Pt5AgSe (P4/mmm)

This crystal was modelled from Pd5AgSe (P4/mmm) by replacing Pd by Pt.

r2SCAN: meta-GGA DFT (our DFT code), gave the structure
HSE06: hybrid DFT (our DFT code), relaxed for itself
PBEsol: plane-wave DFT (our DFT code), relaxed for itself
WC+SOC: all-electron DFT with the Wu-Cohen GGA (FLEUR), at the r2SCAN geometry

Computing times, on virtual CPUs of a shared AMD EPYC server
Method | k-points | One run
r2SCAN (our DFT code) | 10×10×5 | 68 s on 1 CPU
r2SCAN (VASP) | 10×10×5 | not given
PBEsol (our DFT code) | 10×10×5 | 41 s on 1 CPU
WC+SOC (FLEUR) | 10×10×5 | not given
r2SCAN+rVV10 (our DFT code) | 10×10×5 | 40 s on 1 CPU
HSE06 (our DFT code) | 8×8×4 | 67 s on 6 CPUs
HISS (our DFT code) | 8×8×4 | 51 s on 6 CPUs
One run is the wall time to compute the 7-atom cell from scratch, at fixed geometry with those k-points, plus any analysis of its bands, orbitals and charges, which differs between methods.

HSE06 tends to make a metal's bands too wide and its moments too large, so a GGA is often nearer to measurement. The density of states is a broadened average over interpolated bands, and can be 20% or more from the value at the Fermi level itself.

data_Pt5AgSe
_symmetry_space_group_name_H-M 'P4/mmm'
_symmetry_Int_Tables_number 123
_cell_length_a 3.928
_cell_length_b 3.928
_cell_length_c 7.493
_cell_angle_alpha 90
_cell_angle_beta 90
_cell_angle_gamma 90
loop_
_atom_site_label
_atom_site_fract_x
_atom_site_fract_y
_atom_site_fract_z
Se1 0 0 0.5
Pt1 0 0 0
Pt2 0 0.5 0.2723
Ag1 0.5 0.5 0

Formation energy (eV/atom): r2SCAN gives 0.039, HSE06 gives −0.032, PBEsol gives 0.062
Volume per atom (Å³): r2SCAN gives 16.52, HSE06 gives 16.28, PBEsol gives 16.18
Bulk modulus (GPa): PBEsol gives 197
Density of states at E_F (states/eV per atom): r2SCAN gives 0.52, HSE06 gives 0.41, PBEsol gives 0.57, WC+SOC gives 0.61
Shear modulus (GPa): PBEsol gives 52
Debye temperature from elasticity (K): PBEsol gives 232
Highest phonon at Γ (cm⁻¹): PBEsol gives 199

It has no band gap in r2SCAN, and the states at the Fermi level are mainly Pt d. It has none in HSE06 or HISS either. The machine-learned potential SevenNet-0 disagrees on the shear modulus, giving 32 GPa.

At 0 K, PBEsol finds no imaginary vibration at the zone centre, though the machine-learned potential SevenNet-0 finds it unstable, with imaginary vibration at the zone centre (down to 27i cm⁻¹). In r2SCAN it is unstable against its elements.